Relaxed structures: Ti4AgIn3

One point defect at a time was put into Ti4AgIn3: In-on-Ti antisite; Ag vacancy; In vacancy (next to 4 In and 8 Ti). The perfect cell has 32 atoms. Its lattice was held, and the atoms relaxed.

Ti4AgIn3 (I4/mmm), relaxed in r2SCAN:
{"group": "I4/mmm", "cell": {"a": 4.161, "c": 16.999}, "sites": [["Ag", "2a", 0, 0, 0], ["In", "2b", 0, 0, 0.5], ["In", "4e", 0, 0, 0.2497], ["Ti", "8g", 0, 0.5, 0.1235]]}

Ti4AgIn3 (I4/mmm), relaxed in PBEsol:
{"group": "I4/mmm", "cell": {"a": 4.121, "c": 16.853}, "sites": [["Ag", "2a", 0, 0, 0], ["In", "2b", 0, 0, 0.5], ["In", "4e", 0, 0, 0.2496], ["Ti", "8g", 0, 0.5, 0.1233]]}

A neutral In-on-Ti antisite in Ti4AgIn3 (I4/mmm), 32-atom cell, relaxed in r2SCAN:
32
Lattice="-8.3227 0 0 0 8.3227 0 2.0807 2.0807 -8.4997" pbc="T T T"
Ag -6.237 6.255 -8.474
In -4.175 8.336 -8.471
In 0.013 8.326 -8.462
Ag -6.239 10.39 -8.484
In -2.084 4.161 -6.554
Ti -4.147 2.111 -6.377
Ti -0.015 2.111 -6.384
Ti -6.238 4.164 -6.387
Ti -4.146 6.211 -6.395
Ti -0.017 6.21 -6.391
Ti -6.239 8.319 -6.392
Ti -2.085 8.321 -6.394
In -6.24 2.08 -4.259
In -6.24 6.242 -4.253
In 0.002 8.316 -4.256
In -2.082 2.065 -4.213
In -4.177 4.169 -4.192
In 0.016 4.169 -4.201
In -2.084 6.258 -4.204
In -4.164 8.314 -4.246
Ti -0.004 2.083 -2.155
Ti -4.154 2.083 -2.141
Ti -6.252 4.168 -2.054
Ti -2.07 4.169 -2.054
Ti -4.156 6.239 -2.086
Ti -0.006 6.242 -2.109
Ti -6.25 8.315 -2.115
Ti -2.073 8.318 -2.057
In -6.326 2.065 -0.062
In -1.995 2.079 -0.052
Ag -4.164 4.197 -0.056
Ag -4.167 8.289 -0.067

A neutral In-on-Ti antisite in Ti4AgIn3 (I4/mmm), 32-atom cell, relaxed in PBEsol:
32
Lattice="-8.2427 0 0 0 8.2427 0 2.0607 2.0607 -8.4265" pbc="T T T"
Ag -6.178 6.194 -8.4
In 0.011 8.245 -8.391
In -4.133 8.255 -8.399
Ag -6.179 10.291 -8.41
In -2.063 4.121 -6.491
Ti -4.106 2.091 -6.321
Ti -0.015 2.091 -6.33
Ti -6.178 4.123 -6.332
Ti -4.107 6.151 -6.341
Ti -0.017 6.15 -6.339
Ti -6.179 8.24 -6.343
Ti -2.065 8.241 -6.341
In -2.061 2.045 -4.177
In -6.182 2.058 -4.222
In -4.138 4.13 -4.156
In 0.016 4.128 -4.166
In -6.181 6.184 -4.216
In -2.063 6.198 -4.17
In -4.124 8.234 -4.21
In 0.003 8.236 -4.219
Ti -4.116 2.063 -2.124
Ti -0.003 2.062 -2.133
Ti -4.117 6.18 -2.07
Ti -0.004 6.182 -2.086
Ti -6.19 8.235 -2.09
Ti -6.191 4.128 -2.035
Ti -2.051 4.129 -2.04
Ti -2.052 8.237 -2.036
In -6.261 2.047 -0.059
In -1.98 2.059 -0.051
Ag -4.124 4.158 -0.058
Ag -4.126 8.209 -0.068

A neutral Ag vacancy in Ti4AgIn3 (I4/mmm), 32-atom cell, relaxed in r2SCAN:
{"group": "C2/m", "cell": {"a": 11.77, "b": 11.77, "c": 8.995, "beta": 109.1}, "sites": [["Ag", "2b", 0, 0.5, 0], ["Ag", "4e", 0.25, 0.25, 0], ["In", "4g", 0, 0.2505, 0], ["In", "4i", 0.1236, 0, 0.4965], ["In", "4i", 0.1257, 0.5, 0.5006], ["In", "4i", 0.2494, 0.5, 0.9997], ["In", "8j", 0.125, 0.2494, 0.4999], ["Ti", "8j", 0.063, 0.3746, 0.7514], ["Ti", "8j", 0.0648, 0.125, 0.7569], ["Ti", "8j", 0.1858, 0.1254, 0.2428], ["Ti", "8j", 0.1878, 0.3751, 0.2488]]}

A neutral Ag vacancy in Ti4AgIn3 (I4/mmm), 32-atom cell, relaxed in PBEsol:
{"group": "C2/m", "cell": {"a": 11.657, "b": 11.657, "c": 8.916, "beta": 109.08}, "sites": [["Ag", "2b", 0, 0.5, 0], ["Ag", "4e", 0.25, 0.25, 0], ["In", "4g", 0, 0.2499, 0], ["In", "4i", 0.1238, 0, 0.4978], ["In", "4i", 0.1258, 0.5, 0.5004], ["In", "4i", 0.2499, 0, 0.0005], ["In", "8j", 0.125, 0.2493, 0.5001], ["Ti", "8j", 0.0631, 0.3746, 0.7518], ["Ti", "8j", 0.0643, 0.1245, 0.7574], ["Ti", "8j", 0.1854, 0.1249, 0.2429], ["Ti", "8j", 0.1875, 0.375, 0.2479]]}

A neutral In vacancy (next to 4 In and 8 Ti) in Ti4AgIn3 (I4/mmm), 32-atom cell, relaxed in r2SCAN:
31
Lattice="-8.3227 0 0 0 8.3227 0 2.0807 2.0807 -8.4997" pbc="T T T"
In 0.003 4.16 -8.498
In -4.163 8.325 -8.498
Ag -2.082 6.241 -8.438
Ti -4.166 2.081 -6.38
Ti 0.001 2.078 -6.394
Ti -6.242 4.157 -6.38
Ti -2.08 4.161 -6.384
Ti -4.162 6.243 -6.384
Ti 0.004 6.245 -6.394
Ti -6.245 8.324 -6.394
Ti -2.078 8.326 -6.394
In -6.244 2.079 -4.258
In -2.08 2.08 -4.255
In -6.243 6.243 -4.255
In -4.075 4.248 -4.241
In -0.087 4.249 -4.246
In -4.074 8.235 -4.246
In -0.087 8.236 -4.246
Ti -4.162 2.083 -2.114
Ti 0.002 2.083 -2.122
Ti -6.24 4.161 -2.114
Ti -2.082 4.153 -2.108
Ti -4.17 6.241 -2.108
Ti 0.007 6.238 -2.115
Ti -6.24 8.325 -2.122
Ti -2.084 8.33 -2.115
Ag -8.319 0.003 -0.003
Ag -4.164 0.003 -0.002
In -6.245 2.078 0
Ag -8.32 4.158 -0.002
In -2.08 6.243 -0.03

A neutral In vacancy (next to 4 In and 8 Ti) in Ti4AgIn3 (I4/mmm), 32-atom cell, relaxed in PBEsol:
31
Lattice="-8.2427 0 0 0 8.2427 0 2.0607 2.0607 -8.4265" pbc="T T T"
Ag -6.179 2.064 -8.423
In 0.001 4.12 -8.426
Ag -2.063 6.18 -8.385
In -4.123 8.244 -8.426
Ti -4.123 2.061 -6.328
Ti 0 2.059 -6.339
Ti -6.182 4.119 -6.328
Ti -2.06 4.128 -6.33
Ti -4.114 6.183 -6.33
Ti -0.004 6.184 -6.34
Ti -6.184 8.243 -6.339
Ti -2.059 8.238 -6.34
In -6.184 2.059 -4.222
In -2.059 2.06 -4.219
In -4.032 4.211 -4.205
In -0.09 4.212 -4.208
In -6.183 6.183 -4.219
In -4.031 8.153 -4.208
In -0.09 8.153 -4.208
Ti -4.122 2.062 -2.096
Ti 0.001 2.062 -2.1
Ti -6.181 4.121 -2.096
Ti -2.06 4.119 -2.088
Ti -4.124 6.182 -2.088
Ti 0.001 6.179 -2.092
Ti -6.18 8.244 -2.1
Ti -2.064 8.244 -2.092
Ag -4.124 0.002 -0.002
In -6.183 2.059 -0.002
Ag -8.24 4.118 -0.002
In -2.06 6.183 -0.021
